Relaxed structures: CaScPt2Al

Films of CaScPt2Al with (100) faces were cut to different thicknesses. Each has the bulk's composition, and bare surfaces. The in-plane lattice was held at the bulk's, and all atoms relaxed.

CaScPt2Al (I-4m2), relaxed in PBEsol:
{"group": "I-4m2", "cell": {"a": 4.159, "c": 11.575}, "sites": [["Al", "2d", 0, 0.5, 0.75], ["Ca", "2a", 0, 0, 0], ["Pt", "4e", 0, 0, 0.386], ["Sc", "2c", 0, 0.5, 0.25]]}

CaScPt2Al (I-4m2), relaxed in r2SCAN+SOC:
{"group": "I-4m2", "cell": {"a": 4.183, "c": 11.613}, "sites": [["Al", "2d", 0, 0.5, 0.75], ["Ca", "2a", 0, 0, 0], ["Pt", "4e", 0, 0, 0.3861], ["Sc", "2c", 0, 0.5, 0.25]]}

The (100) surface of CaScPt2Al (I-4m2), 6.2 Å film, relaxed in r2SCAN:
15
Lattice="4.1884 0 0 0 11.6362 0 0 0 17.1595" pbc="T T F"
Pt 2.094 10.225 6.422
Sc 0 2.73 6.451
Al 0 8.908 6.541
Pt 2.094 1.212 6.736
Ca 2.094 5.908 6.822
Ca 0 0.012 8.58
Al 2.094 2.895 8.58
Pt 0 4.401 8.58
Pt 0 7.277 8.58
Sc 2.094 8.904 8.58
Ca 2.094 5.908 10.337
Pt 2.094 1.212 10.424
Al 0 8.908 10.619
Sc 0 2.73 10.708
Pt 2.094 10.225 10.738

The (100) surface of CaScPt2Al (I-4m2), 6.2 Å film, relaxed in PBEsol:
15
Lattice="4.1595 0 0 0 11.5748 0 0 0 17.1595" pbc="T T F"
Pt 2.08 10.18 6.438
Sc 0 2.717 6.466
Al 0 8.85 6.546
Pt 2.08 1.208 6.747
Ca 2.08 5.872 6.833
Ca 0 0.01 8.58
Al 2.08 2.889 8.58
Pt 0 4.397 8.58
Pt 0 7.219 8.58
Sc 2.08 8.854 8.58
Ca 2.08 5.872 10.326
Pt 2.08 1.208 10.412
Al 0 8.85 10.613
Sc 0 2.717 10.694
Pt 2.08 10.18 10.722

The (100) surface of CaScPt2Al (I-4m2), 6.2 Å film, relaxed in r2SCAN+SOC:
15
Lattice="4.1825 0 0 0 11.6128 0 0 0 17.1595" pbc="T T F"
Pt 2.091 10.207 6.423
Sc 0 2.722 6.453
Al 0 8.898 6.543
Pt 2.091 1.203 6.738
Ca 2.091 5.898 6.82
Ca 0 0.011 8.58
Al 2.091 2.89 8.58
Pt 0 4.404 8.58
Pt 0 7.246 8.58
Sc 2.091 8.882 8.58
Ca 2.091 5.898 10.339
Pt 2.091 1.203 10.421
Al 0 8.898 10.616
Sc 0 2.722 10.706
Pt 2.091 10.207 10.736

The (100) surface of CaScPt2Al (I-4m2), 8.3 Å film, relaxed in r2SCAN:
20
Lattice="4.1884 0 0 0 11.6362 0 0 0 19.2392" pbc="T T F"
Sc 0 2.625 6.34
Pt 2.094 10.151 6.507
Al 0 8.876 6.62
Ca 2.094 5.999 6.739
Pt 2.094 1.127 6.786
Pt 0 4.467 8.289
Al 2.094 2.968 8.437
Pt 0 7.237 8.578
Ca 0 0.03 8.706
Sc 2.094 8.883 8.707
Sc 0 3.065 10.533
Ca 2.094 5.848 10.533
Pt 2.094 1.419 10.661
Al 0 8.786 10.802
Pt 2.094 10.285 10.95
Ca 0 0.181 12.5
Pt 0 6.945 12.453
Al 2.094 3.058 12.62
Pt 0 4.333 12.732
Sc 2.094 8.443 12.9

The (100) surface of CaScPt2Al (I-4m2), 8.3 Å film, relaxed in PBEsol:
20
Lattice="4.1595 0 0 0 11.5748 0 0 0 19.2392" pbc="T T F"
Sc 0 2.618 6.38
Pt 2.08 10.11 6.512
Al 0 8.818 6.617
Pt 2.08 1.124 6.813
Ca 2.08 5.96 6.768
Pt 0 4.458 8.316
Al 2.08 2.951 8.472
Pt 0 7.188 8.586
Ca 0 0.027 8.702
Sc 2.08 8.833 8.692
Sc 0 3.045 10.547
Ca 2.08 5.814 10.537
Pt 2.08 1.401 10.653
Al 0 8.739 10.767
Pt 2.08 10.245 10.924
Pt 0 6.912 12.426
Ca 0 0.172 12.471
Al 2.08 3.031 12.622
Pt 0 4.322 12.727
Sc 2.08 8.405 12.859

The (100) surface of CaScPt2Al (I-4m2), 8.3 Å film, relaxed in r2SCAN+SOC:
20
Lattice="4.1825 0 0 0 11.6128 0 0 0 19.2392" pbc="T T F"
Sc 0 2.623 6.353
Pt 2.091 10.138 6.507
Al 0 8.867 6.627
Ca 2.091 5.987 6.741
Pt 2.091 1.124 6.79
Pt 0 4.467 8.297
Al 2.091 2.959 8.445
Pt 0 7.211 8.573
Ca 0 0.025 8.701
Sc 2.091 8.857 8.703
Sc 0 3.051 10.536
Ca 2.091 5.832 10.539
Pt 2.091 1.404 10.666
Al 0 8.765 10.795
Pt 2.091 10.274 10.942
Pt 0 6.93 12.45
Ca 0 0.18 12.498
Al 2.091 3.061 12.612
Pt 0 4.332 12.732
Sc 2.091 8.429 12.887

The (100) surface of CaScPt2Al (I-4m2), 10.4 Å film, relaxed in r2SCAN:
25
Lattice="4.1884 0 0 0 11.6362 0 0 0 21.319" pbc="T T F"
Sc 0 2.651 6.394
Pt 2.094 10.168 6.436
Al 0 8.888 6.538
Ca 2.094 5.896 6.728
Pt 2.094 1.149 6.797
Pt 0 4.45 8.38
Al 2.094 2.934 8.524
Pt 0 7.197 8.507
Sc 2.094 8.818 8.571
Ca 0 0.038 8.661
Pt 2.094 1.412 10.659
Sc 0 3.027 10.659
Ca 2.094 5.872 10.659
Al 0 8.757 10.659
Pt 2.094 10.37 10.659
Ca 0 0.038 12.658
Sc 2.094 8.818 12.748
Al 2.094 2.934 12.795
Pt 0 7.197 12.812
Pt 0 4.45 12.939
Pt 2.094 1.149 14.522
Ca 2.094 5.896 14.591
Al 0 8.888 14.781
Sc 0 2.651 14.925
Pt 2.094 10.168 14.883

The (100) surface of CaScPt2Al (I-4m2), 10.4 Å film, relaxed in PBEsol:
25
Lattice="4.1595 0 0 0 11.5748 0 0 0 21.319" pbc="T T F"
Sc 0 2.644 6.434
Pt 2.08 10.127 6.458
Al 0 8.83 6.553
Pt 2.08 1.147 6.825
Ca 2.08 5.861 6.767
Pt 0 4.439 8.405
Pt 0 7.15 8.524
Al 2.08 2.923 8.551
Sc 2.08 8.773 8.578
Ca 0 0.031 8.668
Pt 2.08 1.392 10.659
Sc 0 3.003 10.659
Ca 2.08 5.844 10.659
Al 0 8.706 10.659
Pt 2.08 10.314 10.659
Ca 0 0.031 12.651
Sc 2.08 8.773 12.741
Al 2.08 2.923 12.767
Pt 0 7.15 12.795
Pt 0 4.439 12.914
Pt 2.08 1.147 14.494
Ca 2.08 5.861 14.552
Al 0 8.83 14.766
Sc 0 2.644 14.885
Pt 2.08 10.127 14.861

The (100) surface of CaScPt2Al (I-4m2), 10.4 Å film, relaxed in r2SCAN+SOC:
25
Lattice="4.1825 0 0 0 11.6128 0 0 0 21.319" pbc="T T F"
Sc 0 2.645 6.407
Pt 2.091 10.153 6.432
Al 0 8.873 6.541
Ca 2.091 5.887 6.737
Pt 2.091 1.141 6.803
Pt 0 4.45 8.385
Al 2.091 2.93 8.529
Pt 0 7.176 8.509
Sc 2.091 8.799 8.57
Ca 0 0.035 8.666
Pt 2.091 1.406 10.659
Sc 0 3.023 10.659
Ca 2.091 5.859 10.659
Al 0 8.733 10.659
Pt 2.091 10.35 10.659
Ca 0 0.035 12.653
Sc 2.091 8.799 12.749
Al 2.091 2.93 12.79
Pt 0 7.176 12.81
Pt 0 4.45 12.934
Pt 2.091 1.141 14.516
Ca 2.091 5.887 14.582
Al 0 8.873 14.778
Sc 0 2.645 14.912
Pt 2.091 10.153 14.887

The (100) surface of CaScPt2Al (I-4m2), 12.5 Å film, relaxed in r2SCAN:
30
Lattice="4.1884 0 0 0 11.6362 0 0 0 23.3987" pbc="T T F"
Sc 0 2.627 6.339
Pt 2.094 10.141 6.47
Al 0 8.861 6.578
Ca 2.094 5.922 6.73
Pt 2.094 1.129 6.756
Pt 0 4.44 8.317
Al 2.094 2.933 8.453
Pt 0 7.197 8.55
Ca 0 0.002 8.647
Sc 2.094 8.822 8.633
Pt 2.094 1.386 10.603
Sc 0 2.981 10.55
Ca 2.094 5.881 10.628
Al 0 8.768 10.73
Pt 2.094 10.363 10.725
Al 2.094 2.949 12.669
Pt 0 4.545 12.674
Ca 0 0.063 12.771
Pt 0 7.204 12.796
Sc 2.094 8.799 12.849
Pt 2.094 1.379 14.849
Sc 0 3.004 14.765
Ca 2.094 5.82 14.752
Al 0 8.751 14.946
Pt 2.094 10.258 15.082
Pt 0 6.948 16.643
Ca 0 0.104 16.669
Al 2.094 3.043 16.821
Pt 0 4.323 16.929
Sc 2.094 8.445 17.059

The (100) surface of CaScPt2Al (I-4m2), 12.5 Å film, relaxed in PBEsol:
30
Lattice="4.1595 0 0 0 11.5748 0 0 0 23.3987" pbc="T T F"
Sc 0 2.621 6.392
Pt 2.08 10.104 6.498
Al 0 8.808 6.597
Pt 2.08 1.129 6.797
Ca 2.08 5.886 6.773
Pt 0 4.432 8.355
Al 2.08 2.923 8.495
Pt 0 7.151 8.571
Sc 2.08 8.774 8.642
Ca 0 11.573 8.663
Pt 2.08 1.369 10.613
Sc 0 2.96 10.566
Ca 2.08 5.849 10.639
Al 0 8.714 10.727
Pt 2.08 10.306 10.728
Al 2.08 2.927 12.672
Pt 0 4.518 12.671
Ca 0 0.062 12.759
Pt 0 7.156 12.786
Sc 2.08 8.747 12.832
Ca 2.08 5.785 14.735
Pt 2.08 1.364 14.828
Sc 0 2.986 14.757
Al 0 8.71 14.904
Pt 2.08 10.219 15.044
Ca 0 0.098 16.626
Pt 0 6.916 16.602
Al 2.08 3.021 16.802
Pt 0 4.317 16.901
Sc 2.08 8.408 17.006

The (100) surface of CaScPt2Al (I-4m2), 12.5 Å film, relaxed in r2SCAN+SOC:
30
Lattice="4.1825 0 0 0 11.6128 0 0 0 23.3987" pbc="T T F"
Sc 0 2.618 6.36
Pt 2.091 10.127 6.468
Al 0 8.85 6.58
Ca 2.091 5.916 6.731
Pt 2.091 1.119 6.773
Pt 0 4.444 8.324
Al 2.091 2.932 8.462
Pt 0 7.173 8.548
Sc 2.091 8.799 8.63
Ca 0 11.61 8.654
Pt 2.091 1.379 10.606
Sc 0 2.977 10.555
Ca 2.091 5.871 10.635
Al 0 8.743 10.728
Pt 2.091 10.344 10.723
Al 2.091 2.937 12.671
Pt 0 4.538 12.676
Ca 0 0.064 12.763
Pt 0 7.186 12.792
Sc 2.091 8.783 12.844
Ca 2.091 5.804 14.744
Sc 0 2.992 14.769
Pt 2.091 1.367 14.851
Al 0 8.738 14.937
Pt 2.091 10.251 15.075
Pt 0 6.925 16.626
Ca 0 0.109 16.667
Al 2.091 3.044 16.818
Pt 0 4.321 16.931
Sc 2.091 8.425 17.039
